Cu4AlGa (Pmmm)

Cu4AlGa was built from Au2Al (Pnma) by making a 1 + 1 superlattice of Al and Ga (010) planes, then replacing Au by Cu.

The DFT code relaxed the cell in r2SCAN, with the DFT code's soft PAW datasets, plane waves to 500 eV, Gaussian smearing of 0.1 eV. That geometry also served for the hybrid HSEsol. A copy was also relaxed with the hybrid HSE06 and PBEsol.

Computing times, on virtual CPUs of a shared AMD EPYC server
Method | k-points | One run
r2SCAN | 9×5×4 | 79 s on 1 CPU
PBEsol | 9×5×4 | 50 s on 1 CPU
HSEsol | 9×5×4 | 78 s on 6 CPUs
HSE06 | 9×5×4 | 68 s on 6 CPUs
One run is the wall time to compute the 12-atom cell from scratch, at fixed geometry with those k-points, plus any analysis of its bands, orbitals and charges, which differs between methods.

A machine-learned potential finds that this structure, once disturbed, distorts and gains at least 14 meV per atom. HSE06 tends to make a metal's bands too wide and its moments too large, so a GGA is often nearer to measurement. HSEsol tends to make a metal's bands too wide and its moments too large, so a GGA is often nearer to measurement. HSEsol is HSE06's screened hybrid on PBEsol in place of PBE. The density of states is a broadened average over interpolated bands, and can be 20% or more from the value at the Fermi level itself.

Property | r2SCAN | HSE06 | PBEsol | HSEsol
Formation energy (eV/atom) | −0.144 | −0.165 | −0.154 | n/a
Volume per atom (Å³) | 12.40 | 12.79 | 12.31 | n/a
Bulk modulus (GPa) | n/a | n/a | 143 | n/a
Density of states within 0.4 eV of E_F (states/eV per atom) | 0.23 | 0.19 | 0.24 | 0.19

It has no band gap in r2SCAN. It has none in HSEsol or HSE06 either. The machine-learned potential SevenNet-0 has no result, as it relaxes the crystal to another structure.

data_Cu4AlGa
_symmetry_space_group_name_H-M 'Pmmm'
_symmetry_Int_Tables_number 47
_cell_length_a 2.899
_cell_length_b 3.183
_cell_length_c 8.063
_cell_angle_alpha 90
_cell_angle_beta 90
_cell_angle_gamma 90
loop_
_atom_site_label
_atom_site_fract_x
_atom_site_fract_y
_atom_site_fract_z
Ga1 0.5 0.5 0.5
Al1 0 0 0
Cu1 0.5 0.5 0.1662
Cu2 0 0 0.3311